Relaxed structures: Zn2SSe

The amount of As in Zn2SSe was varied, by putting it in place of one S atom in cells of 32 and 16 atoms. In each cell the atoms and the lattice relaxed.

Zn2SSe (Pmn21), relaxed in PBE (Quantum ESPRESSO):
{"group": "Pmn2_1", "cell": {"a": 3.948, "b": 7.907, "c": 5.575}, "sites": [["S", "2a", 0, 0.1192, 0.7497], ["Se", "2a", 0, 0.6298, 0.7509], ["Zn", "2a", 0, 0.3654, 0.9877], ["Zn", "2a", 0, 0.8836, 0.0117]]}

As substituting for S in Zn2SSe (Pmn21), 12.5% As, relaxed in PBE (Quantum ESPRESSO):
32
Lattice="-7.9249 0.0004 -5.5895 7.9249 0.0004 -5.5895 0 -7.9157 -5.589" pbc="T T T"
Zn -1.993 -6.993 -13.918
Zn 1.981 -7.012 -13.897
S -3.95 -6.955 -12.56
S -0.016 -6.959 -12.602
S 3.978 -6.959 -12.602
Se -0.01 -2.943 -12.556
Zn -3.96 -5.006 -11.241
Zn 0 -5.039 -11.241
Zn 3.962 -5.039 -11.241
Zn 0.015 -0.917 -11.117
Se -5.944 -5.01 -9.777
Se -1.98 -4.981 -9.779
Se 1.981 -4.973 -9.776
Se 5.942 -4.981 -9.779
S -1.947 -0.943 -9.788
S 1.981 -0.946 -9.784
Zn -1.992 -2.889 -8.463
Zn 5.954 -2.889 -8.463
Zn -5.944 -2.932 -8.427
Zn 1.981 -2.884 -8.445
Zn -1.969 -6.993 -8.328
Zn 1.981 -6.981 -8.284
S -0.012 -6.956 -6.97
Se -3.952 -2.943 -6.966
Se -0.012 -2.936 -7
Se 3.975 -2.936 -7
Zn -0.003 -5.006 -5.652
Zn -3.978 -0.918 -5.527
Zn -0.036 -0.91 -5.528
Zn 3.998 -0.91 -5.528
As 1.981 -0.952 -4.21
S -2.016 -0.943 -4.198

As substituting for S in Zn2SSe (Pmn21), 25% As, relaxed in PBE (Quantum ESPRESSO):
16
Lattice="-3.9805 0.002 -5.7044 3.9805 0.002 -5.7044 0 -7.8 0.0028" pbc="T T T"
Zn -0.029 -0.896 -11.363
Zn -1.99 -6.896 -8.493
Zn 1.99 -6.891 -8.412
S -0.005 -6.841 -7.141
Se -0.009 -2.906 -7.136
Zn -0.002 -4.946 -5.75
Zn 0.029 -0.898 -5.659
Se -1.99 -4.926 -4.274
Se 1.99 -4.91 -4.287
As -1.99 -0.926 -4.326
S 1.99 -0.927 -4.3
Zn -1.99 -2.871 -2.857
Zn 1.99 -2.84 -2.929
S 0.005 -6.843 -1.436
Se 0.009 -2.908 -1.432
Zn 0.002 -4.948 -0.046
